Relaxed structures: Ag2Cu3In

Films of Ag2Cu3In with (010) faces were cut to different thicknesses. Each has the bulk's composition, and bare surfaces. Indices refer to the conventional cell of the ordered crystal (Cm). The in-plane lattice was held at the bulk's, and all atoms relaxed.

The (010) surface of Ag2Cu3In (Cm), 4.6 Å film, relaxed in PBEsol:
18
Lattice="9.3281 -0.0132 0 -2.2344 6.0415 0 0 0 16.0434" pbc="T T F"
In 1.289 0.811 5.961
Ag 4.109 1.404 6.196
Ag 7.19 2.262 6.551
Cu 0.418 3.36 6.815
Cu 2.872 4.562 6.798
Cu 5.413 5.725 6.797
Cu 5.734 0.567 8.022
Cu -0.22 1.302 8.022
Cu 2.36 2.419 8.022
In 4.979 3.375 8.022
Ag 7.586 4.676 8.022
Ag 0.822 5.668 8.022
Cu 0.418 3.36 9.229
Cu 2.872 4.562 9.245
Cu 5.413 5.725 9.246
Ag 7.19 2.262 9.492
Ag 4.109 1.404 9.847
In 1.289 0.811 10.083

The (010) surface of Ag2Cu3In (Cm), 6.1 Å film, relaxed in PBEsol:
24
Lattice="9.3281 -0.0132 0 -2.2344 6.0415 0 0 0 17.5651" pbc="T T F"
Ag 4.685 0.674 5.875
In 2.187 1.924 5.963
Cu 4.757 5.577 6.678
Cu 0.332 3.44 6.928
Cu 2.622 4.438 7.03
In 4.884 3.067 7.233
Ag 7.433 1.962 7.271
Ag 7.325 4.709 7.381
Ag 0.519 5.911 7.824
Cu 0.366 1.196 8.07
Cu 5.393 0.464 8.371
Cu 2.059 2.81 8.658
Cu 5.606 5.824 8.907
Cu -0.388 3.491 9.194
Cu 3.913 4.21 9.496
Ag 6.3 2.884 9.741
Ag 3.778 1.695 10.184
In 1.337 0.053 10.332
Ag 1.652 4.989 10.294
Cu 8.403 1.41 10.535
Cu 6.113 0.412 10.637
Cu 1.21 2.562 10.887
In 5.733 4.938 11.602
Ag -1.096 3.702 11.69

The (010) surface of Ag2Cu3In (Cm), 7.6 Å film, relaxed in PBEsol:
30
Lattice="9.3281 -0.0132 0 -2.2344 6.0415 0 0 0 19.0868" pbc="T T F"
In 1.29 0.823 6.281
Ag 6.976 2.195 6.436
Ag 4.136 1.243 6.46
Cu 3.1 4.96 6.531
Cu 5.584 5.818 6.529
Cu 0.113 3.104 6.927
In 4.932 3.581 7.623
Cu 2.334 2.859 7.82
Ag -1.717 4.676 7.828
Ag 1.06 5.246 8.068
Cu 6.084 0.435 8.229
Cu 8.604 1.252 8.254
In 1.482 0.787 9.543
Ag 4.087 1.613 9.543
Ag 6.797 2.637 9.543
Cu 0.264 3.209 9.543
Cu 3.152 4.467 9.543
Cu 5.635 5.332 9.543
Cu 8.604 1.252 10.833
Cu 6.084 0.435 10.858
Ag 1.06 5.246 11.019
Cu 2.334 2.859 11.266
Ag -1.717 4.676 11.258
In 4.932 3.581 11.464
Cu 0.113 3.104 12.16
Ag 4.136 1.243 12.627
Cu 3.1 4.96 12.556
Cu 5.584 5.818 12.557
Ag 6.976 2.195 12.651
In 1.29 0.823 12.805

The (010) surface of Ag2Cu3In (Cm), 9.1 Å film, relaxed in PBEsol:
36
Lattice="9.3281 -0.0132 0 -2.2344 6.0415 0 0 0 20.6084" pbc="T T F"
In 1.299 0.7 6.248
Ag 6.823 2.102 6.441
Ag 4.099 1.242 6.464
Cu 0.432 3.425 6.45
Cu 2.749 4.67 6.498
Cu 5.829 5.91 6.769
In 4.853 3.661 7.691
Ag 7.696 4.381 7.846
Cu 2.208 2.703 7.91
Cu -0.441 1.799 7.98
Cu 5.955 0.224 8.093
Ag 0.947 5.315 8.123
Cu 5.827 5.792 9.322
Ag 6.843 2.324 9.493
Cu 2.926 4.416 9.527
In 1.377 0.761 9.585
Ag 4.088 1.54 9.575
Cu 0.336 3.288 9.734
Cu 6.117 0.261 10.874
In 4.924 3.775 11.023
Ag 7.635 4.555 11.034
Cu 8.707 1.389 11.081
Ag 1.061 5.352 11.115
Cu 2.28 2.778 11.287
Ag 6.728 2.288 12.485
Cu 0.174 3.252 12.515
Cu 3.106 4.813 12.628
Cu 5.755 5.718 12.699
Ag 4.149 1.366 12.762
In 1.307 0.647 12.918
Cu 2.282 2.896 13.839
Cu 8.53 1.643 14.11
Ag 7.646 4.257 14.144
Cu 6.213 0.398 14.158
Ag 1.042 5.129 14.168
In 4.846 3.714 14.36
